Relaxed structures: W2RuFe3

Biaxial strain was applied to W2RuFe3 in the (010) plane. Positive strain is tensile. Indices refer to the conventional cell of the ordered crystal (Ama2). On the hexagonal axes of the simpler crystal in which Fe and Ru aren't told apart, (010) is of the type {10-10}. The atoms and the rest of the lattice relaxed, so that the only stress is the imposed one.

W2RuFe3 (Ama2), -1% biaxial strain in the (010) plane, spin-polarized, relaxed in PBEsol (VASP):
{"group": "Ama2", "cell": {"a": 7.651, "b": 8.218, "c": 4.71}, "sites": [["Fe", "4a", 0, 0, 0.014], ["Fe", "4b", 0.25, 0.1679, 0.0013], ["Fe", "4b", 0.25, 0.408, 0.7545], ["Ru", "4b", 0.25, 0.4164, 0.2426], ["W", "8c", 0.0671, 0.1673, 0.4938]]}

W2RuFe3 (Ama2), -0.5% biaxial strain in the (010) plane, spin-polarized, relaxed in PBEsol (VASP):
{"group": "Ama2", "cell": {"a": 7.689, "b": 8.184, "c": 4.734}, "sites": [["Fe", "4a", 0, 0, 0.9865], ["Fe", "4b", 0.25, 0.0909, 0.7453], ["Fe", "4b", 0.25, 0.3317, 0.499], ["Ru", "4b", 0.25, 0.0835, 0.257], ["W", "8c", 0.0673, 0.3327, 0.0061]]}

W2RuFe3 (Ama2), +0.5% biaxial strain in the (010) plane, spin-polarized, relaxed in PBEsol (VASP):
{"group": "Ama2", "cell": {"a": 7.767, "b": 8.124, "c": 4.781}, "sites": [["Fe", "4a", 0, 0, 0.9874], ["Fe", "4b", 0.25, 0.0887, 0.7447], ["Fe", "4b", 0.25, 0.3307, 0.5002], ["Ru", "4b", 0.25, 0.0834, 0.2559], ["W", "8c", 0.0674, 0.3325, 0.0059]]}

W2RuFe3 (Ama2), +1% biaxial strain in the (010) plane, spin-polarized, relaxed in PBEsol (VASP) (doubtful):
{"group": "Ama2", "cell": {"a": 7.805, "b": 8.096, "c": 4.805}, "sites": [["Fe", "4a", 0, 0, 0.9879], ["Fe", "4b", 0.25, 0.0878, 0.7446], ["Fe", "4b", 0.25, 0.3303, 0.5005], ["Ru", "4b", 0.25, 0.0832, 0.2555], ["W", "8c", 0.0674, 0.3325, 0.0057]]}

W2RuFe3 (Ama2), +1% biaxial strain in the (010) plane, other dimensions held, spin-polarized, relaxed in PBEsol (VASP) (doubtful):
{"group": "Ama2", "cell": {"a": 7.805, "b": 8.154, "c": 4.805}, "sites": [["Fe", "4a", 0, 0, 0.9881], ["Fe", "4b", 0.25, 0.0883, 0.7444], ["Fe", "4b", 0.25, 0.3305, 0.5003], ["Ru", "4b", 0.25, 0.0834, 0.2556], ["W", "8c", 0.0677, 0.3325, 0.0058]]}
